Relaxed structures: In5AlN6

In In5AlN6, one In atom in 15 (site 1 of 5) was replaced by Si, Sn or Pb. All runs used one cell of 36 atoms, in which the atoms and the lattice relaxed.

Si substituting for In (site 1 of 5) in In5AlN6 (P3m1), 1 in 15, relaxed in PBE (VASP):
{"group": "P31m", "cell": {"a": 6.011, "c": 16.978}, "sites": [["Al", "3c", 0, 0.3365, 0.3306], ["In", "1a", 0, 0, 0.1787], ["In", "1a", 0, 0, 0.4882], ["In", "2b", "1/3", "2/3", 0.1725], ["In", "2b", "1/3", "2/3", 0.4924], ["In", "2b", "1/3", "2/3", 0.8328], ["In", "3c", 0, 0.3243, 0.0005], ["In", "3c", 0, 0.3265, 0.6654], ["N", "1a", 0, 0, 0.051], ["N", "1a", 0, 0, 0.3586], ["N", "1a", 0, 0, 0.7267], ["N", "2b", "1/3", "2/3", 0.0416], ["N", "2b", "1/3", "2/3", 0.3616], ["N", "2b", "1/3", "2/3", 0.7068], ["N", "3c", 0, 0.2822, 0.8688], ["N", "3c", 0, 0.329, 0.5379], ["N", "3c", 0, 0.3375, 0.2196], ["Si", "1a", 0, 0, 0.8323]]}

Sn substituting for In (site 1 of 5) in In5AlN6 (P3m1), 1 in 15, relaxed in PBE (VASP):
{"group": "P31m", "cell": {"a": 6.07, "c": 17.155}, "sites": [["Al", "3c", 0, 0.3339, 0.3303], ["In", "1a", 0, 0, 0.1781], ["In", "1a", 0, 0, 0.488], ["In", "2b", "1/3", "2/3", 0.177], ["In", "2b", "1/3", "2/3", 0.4888], ["In", "2b", "1/3", "2/3", 0.8315], ["In", "3c", 0, 0.3319, 0.0064], ["In", "3c", 0, 0.3345, 0.6601], ["N", "1a", 0, 0, 0.05], ["N", "1a", 0, 0, 0.359], ["N", "1a", 0, 0, 0.7094], ["N", "2b", "1/3", "2/3", 0.0483], ["N", "2b", "1/3", "2/3", 0.3596], ["N", "2b", "1/3", "2/3", 0.7053], ["N", "3c", 0, 0.3235, 0.8763], ["N", "3c", 0, 0.3323, 0.5337], ["N", "3c", 0, 0.3341, 0.2205], ["Sn", "1a", 0, 0, 0.8326]]}

Pb substituting for In (site 1 of 5) in In5AlN6 (P3m1), 1 in 15, relaxed in PBE (VASP):
{"group": "P31m", "cell": {"a": 6.088, "c": 17.207}, "sites": [["Al", "3c", 0, 0.3328, 0.3302], ["In", "1a", 0, 0, 0.1776], ["In", "1a", 0, 0, 0.4884], ["In", "2b", "1/3", "2/3", 0.1784], ["In", "2b", "1/3", "2/3", 0.4876], ["In", "2b", "1/3", "2/3", 0.8315], ["In", "3c", 0, 0.3345, 0.0079], ["In", "3c", 0, 0.3372, 0.6586], ["N", "1a", 0, 0, 0.0496], ["N", "1a", 0, 0, 0.3595], ["N", "1a", 0, 0, 0.7011], ["N", "2b", "1/3", "2/3", 0.0508], ["N", "2b", "1/3", "2/3", 0.359], ["N", "2b", "1/3", "2/3", 0.7049], ["N", "3c", 0, 0.3328, 0.2208], ["N", "3c", 0, 0.3339, 0.5322], ["N", "3c", 0, 0.3407, 0.8792], ["Pb", "1a", 0, 0, 0.8326]]}
